Tetragonal Co4Ga3Al from first principles

The starting structure is a calculated one from the Alexandria database (agm005947241).

PBEsol: plane-wave DFT (our DFT code), gave the structure
HSE06: hybrid DFT (our DFT code), at the PBEsol geometry
SevenNet-0: machine-learned potential, relaxed for itself
r2SCAN: meta-GGA DFT (our DFT code), relaxed for itself

Computing times, on virtual CPUs of a shared AMD EPYC server
Method | k-points | One run
PBEsol (our DFT code) | 14×14×4 | 59 s on 1 CPU
r2SCAN (our DFT code) | 14×14×4 | 37 s on 1 CPU
rMS-RPBEl (VASP) | 14×14×4 | not given
HSE06 (our DFT code) | 13×13×4 | 50 s on 8 CPUs
HISS (our DFT code) | 13×13×4 | 55 s on 8 CPUs
SevenNet-0 | n/a | under 1 s on 1 CPU
PBEsol+DMFT (w2dynamics) | 12×12×4 | not given
One run is the wall time to compute the 8-atom cell from scratch, at fixed geometry with those k-points, plus any analysis of its bands, orbitals and charges, which differs between methods. DMFT's k-points and times are for primitive cells, which can have fewer atoms, and one run covers its bands and all the iterations of its loop.

The properties listed below are for a state with no moment on Co. HSE06 tends to make a metal's bands too wide and its moments too large, so a GGA is often nearer to measurement. The density of states is a broadened average over interpolated bands, and can be 20% or more from the value at the Fermi level itself.

The crystal is tetragonal (P4/mmm). Its primitive cell in fractional coordinates:
a, b, c = 2.838, 2.838, 11.32 Å; α, β, γ = 90°, 90°, 90°
Al 0.5 0.5 0.5
Co 0 0 0.1253
Co 0 0 0.8747
Co 0 0 0.375
Co 0 0 0.625
Ga 0.5 0.5 0
Ga 0.5 0.5 0.2512
Ga 0.5 0.5 0.7488

Formation energy (eV/atom): PBEsol gives −0.406, SevenNet-0 gives −0.390, r2SCAN gives −0.270
Volume per atom (Å³): PBEsol gives 11.40, SevenNet-0 gives 11.91, r2SCAN gives 11.44
Bulk modulus (GPa): PBEsol gives 200, SevenNet-0 gives 192, r2SCAN gives 202
Density of states at E_F (states/eV per atom): PBEsol gives 0.65, HSE06 gives 0.25, r2SCAN gives 0.55
Shear modulus (GPa): PBEsol gives 88, SevenNet-0 gives 63, r2SCAN gives 102
Debye temperature from elasticity (K): PBEsol gives 475, SevenNet-0 gives 407, r2SCAN gives 509
Highest phonon at Γ (cm⁻¹): PBEsol gives 369, SevenNet-0 gives 312, r2SCAN gives 380

It has no band gap in PBEsol, and the states at the Fermi level are mainly Co d. It has none in HSE06 or HISS either. Dynamical mean-field theory (PBEsol+DMFT in w2dynamics; U = 7.3 eV and J = 0.88 eV on Co d) describes the paramagnet at 600 K. Such results depend on U and J. The paramagnet is a Fermi liquid. It has a mass enhancement of 1.5 and no large unscreened d moment.

At 0 K, PBEsol finds no imaginary vibration at the zone centre.